Relaxed structures: Fe2CoPd

Biaxial strain was applied to Fe2CoPd in the (010) plane. Positive strain is tensile. Indices refer to the conventional cell of the ordered crystal (Pmmm). On the tetragonal axes of the simpler crystal in which Co and Pd aren't told apart, (010) is of the type {100}. The atoms and the rest of the lattice relaxed, so that the only stress is the imposed one.

Fe2CoPd (Pmmm), -0.5% biaxial strain in the (010) plane, spin-polarized, relaxed in PBEsol (Quantum ESPRESSO):
{"group": "Pmmm", "cell": {"a": 2.7, "b": 5.708, "c": 9.45}, "sites": [["Co", "1h", 0.5, 0.5, 0.5], ["Co", "2s", 0.5, 0, 0.191], ["Fe", "2m", 0, 0.1945, 0], ["Fe", "4u", 0, 0.269, 0.3332], ["Pd", "1d", 0.5, 0, 0.5], ["Pd", "2t", 0.5, 0.5, 0.1467]]}

Fe2CoPd (Pmmm), -1% biaxial strain in the (010) plane, spin-polarized, relaxed in PBEsol (Quantum ESPRESSO):
{"group": "Pmmm", "cell": {"a": 2.686, "b": 5.751, "c": 9.402}, "sites": [["Co", "1h", 0.5, 0.5, 0.5], ["Co", "2s", 0.5, 0, 0.1918], ["Fe", "2m", 0, 0.1936, 0], ["Fe", "4u", 0, 0.2695, 0.3332], ["Pd", "1d", 0.5, 0, 0.5], ["Pd", "2t", 0.5, 0.5, 0.1463]]}

Fe2CoPd (Pmmm), -1.5% biaxial strain in the (010) plane, spin-polarized, relaxed in PBEsol (Quantum ESPRESSO):
{"group": "Pmmm", "cell": {"a": 2.673, "b": 5.793, "c": 9.355}, "sites": [["Co", "1h", 0.5, 0.5, 0.5], ["Co", "2s", 0.5, 0, 0.1927], ["Fe", "2m", 0, 0.1927, 0], ["Fe", "4u", 0, 0.2699, 0.3332], ["Pd", "1d", 0.5, 0, 0.5], ["Pd", "2t", 0.5, 0.5, 0.146]]}

Fe2CoPd (Pmmm), -1.5% biaxial strain in the (010) plane, other dimensions held, spin-polarized, relaxed in PBEsol (Quantum ESPRESSO):
{"group": "Pmmm", "cell": {"a": 2.673, "b": 5.662, "c": 9.355}, "sites": [["Co", "1h", 0.5, 0.5, 0.5], ["Co", "2s", 0.5, 0, 0.1911], ["Fe", "2m", 0, 0.1946, 0], ["Fe", "4u", 0, 0.2696, 0.3333], ["Pd", "1d", 0.5, 0, 0.5], ["Pd", "2t", 0.5, 0.5, 0.1464]]}
